Relaxed structures: In2GaPAs2

In In2GaPAs2, one In atom in 8 (next to 3 As and 1 P) was replaced by Mg, Si or Pb. All runs used one cell of 24 atoms, in which the atoms and the lattice relaxed.

Mg substituting for In (next to 3 As and 1 P) in In2GaPAs2 (P3m1), 1 in 8, relaxed in PBE (Quantum ESPRESSO):
{"group": "P3m1", "cell": {"a": 8.358, "c": 10.436}, "sites": [["As", "1b", "1/3", "2/3", 0.9807], ["As", "1c", "2/3", "1/3", 0.3362], ["As", "3d", 0.161, 0.3219, 0.3329], ["As", "3d", 0.3346, 0.1673, 0.9829], ["Ga", "1b", "1/3", "2/3", 0.7421], ["Ga", "3d", 0.3304, 0.1652, 0.7441], ["In", "1c", "2/3", "1/3", 0.0832], ["In", "3d", 0.007, 0.5035, 0.4281], ["In", "3d", 0.1672, 0.3344, 0.0813], ["Mg", "1a", 0, 0, 0.4401], ["P", "1a", 0, 0, 0.6805], ["P", "3d", 0.0001, 0.5, 0.6765]]}

Si substituting for In (next to 3 As and 1 P) in In2GaPAs2 (P3m1), 1 in 8, relaxed in PBE (Quantum ESPRESSO):
{"group": "P3m1", "cell": {"a": 8.406, "c": 10.27}, "sites": [["As", "1b", "1/3", "2/3", 0.9968], ["As", "1c", "2/3", "1/3", 0.3266], ["As", "3d", 0.1558, 0.3115, 0.3456], ["As", "3d", 0.3284, 0.1642, 0.9789], ["Ga", "1b", "1/3", "2/3", 0.7505], ["Ga", "3d", 0.3339, 0.1669, 0.7366], ["In", "1c", "2/3", "1/3", 0.0661], ["In", "3d", 0.1636, 0.3271, 0.0831], ["In", "3d", 0.5026, 0.0052, 0.4325], ["P", "1a", 0, 0, 0.6555], ["P", "3d", 0.0008, 0.5004, 0.6814], ["Si", "1a", 0, 0, 0.4299]]}

Pb substituting for In (next to 3 As and 1 P) in In2GaPAs2 (P3m1), 1 in 8, relaxed in PBE (Quantum ESPRESSO):
{"group": "P3m1", "cell": {"a": 8.486, "c": 10.446}, "sites": [["As", "1b", "1/3", "2/3", 0.9813], ["As", "1c", "2/3", "1/3", 0.3343], ["As", "3d", 0.1736, 0.3473, 0.3311], ["As", "3d", 0.3341, 0.1671, 0.9846], ["Ga", "1b", "1/3", "2/3", 0.7429], ["Ga", "3d", 0.3353, 0.1677, 0.7453], ["In", "1c", "2/3", "1/3", 0.0782], ["In", "3d", 0.1672, 0.3343, 0.0746], ["In", "3d", 0.5022, 0.0043, 0.4341], ["P", "1a", 0, 0, 0.6861], ["P", "3d", 0.0004, 0.5002, 0.6804], ["Pb", "1a", 0, 0, 0.4269]]}
